Relaxed structures: MnFe2Co9

The amount of Ni in MnFe2Co9 was varied, by putting it in place of one Fe atom in cells of 48 and 24 atoms. In each cell the atoms and the lattice relaxed.

MnFe2Co9 (P4/mmm), spin-polarized, relaxed in r2SCAN:
{"group": "P4/mmm", "cell": {"a": 2.504, "c": 21.548}, "sites": [["Co", "1a", 0, 0, 0], ["Co", "2g", 0, 0, 0.3303], ["Co", "2h", 0.5, 0.5, 0.0791], ["Co", "2h", 0.5, 0.5, 0.2519], ["Co", "2h", 0.5, 0.5, 0.4096], ["Fe", "2g", 0, 0, 0.1654], ["Mn", "1b", 0, 0, 0.5]]}

MnFe2Co9 (P4/mmm), spin-polarized, relaxed in PBEsol:
{"group": "P4/mmm", "cell": {"a": 2.445, "c": 20.979}, "sites": [["Co", "1a", 0, 0, 0], ["Co", "2g", 0, 0, 0.336], ["Co", "2h", 0.5, 0.5, 0.0821], ["Co", "2h", 0.5, 0.5, 0.2548], ["Co", "2h", 0.5, 0.5, 0.4197], ["Fe", "2g", 0, 0, 0.1685], ["Mn", "1b", 0, 0, 0.5]]}

Ni substituting for Fe in MnFe2Co9 (P4/mmm), 12.5% Ni, spin-polarized, relaxed in r2SCAN:
{"group": "I4mm", "cell": {"a": 5.021, "c": 42.706}, "sites": [["Co", "2a", 0, 0, 0.1651], ["Co", "2a", 0, 0, 0.3348], ["Co", "2a", 0, 0, 0.5], ["Co", "2a", 0, 0, 0.6652], ["Co", "2a", 0, 0, 0.8359], ["Co", "2a", 0, 0, 0.999], ["Co", "4b", 0, 0.5, 0.1651], ["Co", "4b", 0, 0.5, 0.3356], ["Co", "4b", 0, 0.5, 0.4993], ["Co", "8c", 0.2464, 0.2464, 0.3752], ["Co", "8c", 0.2466, 0.2466, 0.4594], ["Co", "8c", 0.2488, 0.2488, 0.039], ["Co", "8c", 0.2488, 0.2488, 0.7957], ["Co", "8c", 0.2498, 0.2498, 0.205], ["Co", "8c", 0.2499, 0.2499, 0.6257], ["Fe", "2a", 0, 0, 0.0825], ["Fe", "2a", 0, 0, 0.5823], ["Fe", "2a", 0, 0, 0.9172], ["Fe", "4b", 0, 0.5, 0.0823], ["Fe", "4b", 0, 0.5, 0.4173], ["Mn", "2a", 0, 0, 0.2505], ["Mn", "2a", 0, 0, 0.7501], ["Mn", "4b", 0, 0.5, 0.2505], ["Ni", "2a", 0, 0, 0.4174]]}

Ni substituting for Fe in MnFe2Co9 (P4/mmm), 12.5% Ni, spin-polarized, relaxed in PBEsol (doubtful):
{"group": "I4mm", "cell": {"a": 4.912, "c": 41.743}, "sites": [["Co", "2a", 0, 0, 0.1676], ["Co", "2a", 0, 0, 0.3324], ["Co", "2a", 0, 0, 0.5], ["Co", "2a", 0, 0, 0.6676], ["Co", "2a", 0, 0, 0.8329], ["Co", "2a", 0, 0, 0.9996], ["Co", "4b", 0, 0.5, 0.1677], ["Co", "4b", 0, 0.5, 0.3325], ["Co", "4b", 0, 0.5, 0.4997], ["Co", "8c", 0.2487, 0.2487, 0.3735], ["Co", "8c", 0.2491, 0.2491, 0.4585], ["Co", "8c", 0.2499, 0.2499, 0.0406], ["Co", "8c", 0.2499, 0.2499, 0.2091], ["Co", "8c", 0.25, 0.25, 0.627], ["Co", "8c", 0.25, 0.25, 0.2913], ["Fe", "2a", 0, 0, 0.084], ["Fe", "2a", 0, 0, 0.584], ["Fe", "2a", 0, 0, 0.9158], ["Fe", "4b", 0, 0.5, 0.0838], ["Fe", "4b", 0, 0.5, 0.416], ["Mn", "2a", 0, 0, 0.2502], ["Mn", "2a", 0, 0, 0.7501], ["Mn", "4b", 0, 0.5, 0.2501], ["Ni", "2a", 0, 0, 0.416]]}

Ni substituting for Fe in MnFe2Co9 (P4/mmm), 25% Ni, spin-polarized, relaxed in r2SCAN:
24
Lattice="-2.506 2.506 0 -2.506 -2.506 0 2.506 0 21.3685" pbc="T T T"
Co -1.253 -1.253 1.654
Co -1.253 1.253 1.654
Fe -2.506 0 3.512
Fe 0 0 3.506
Co -1.253 -1.253 5.369
Co -1.253 1.253 5.369
Co -2.506 0 7.058
Co 0 0 7.058
Co -1.253 -1.253 8.767
Co -1.253 1.253 8.767
Mn -2.506 0 10.714
Mn 0 0 10.712
Co -1.253 -1.253 12.651
Co -1.253 1.253 12.651
Co 0 0 14.34
Co -2.506 0 14.358
Co -1.253 -1.253 16.059
Co -1.253 1.253 16.059
Fe -2.506 0 17.834
Ni 0 0 17.834
Co -1.253 -1.253 19.604
Co -1.253 1.253 19.604
Co -2.506 0 21.32
Co 0 0 21.336

Ni substituting for Fe in MnFe2Co9 (P4/mmm), 25% Ni, spin-polarized, relaxed in PBEsol (doubtful):
24
Lattice="-2.4544 2.4544 0 -2.4544 -2.4544 0 2.4544 0 20.8876" pbc="T T T"
Co -1.227 -1.227 1.687
Co -1.227 1.227 1.687
Fe -2.454 0 3.503
Fe 0 0 3.499
Co -1.227 -1.227 5.31
Co -1.227 1.227 5.31
Co -2.454 0 7.003
Co 0 0 7.012
Co -1.227 -1.227 8.74
Co -1.227 1.227 8.74
Mn -2.454 0 10.453
Mn 0 0 10.454
Co -1.227 -1.227 12.176
Co -1.227 1.227 12.176
Co -2.454 0 13.904
Co 0 0 13.89
Co -1.227 -1.227 15.612
Co -1.227 1.227 15.612
Fe -2.454 0 17.378
Ni 0 0 17.378
Co -1.227 -1.227 19.137
Co -1.227 1.227 19.137
Co -2.454 0 20.869
Co 0 0 20.874
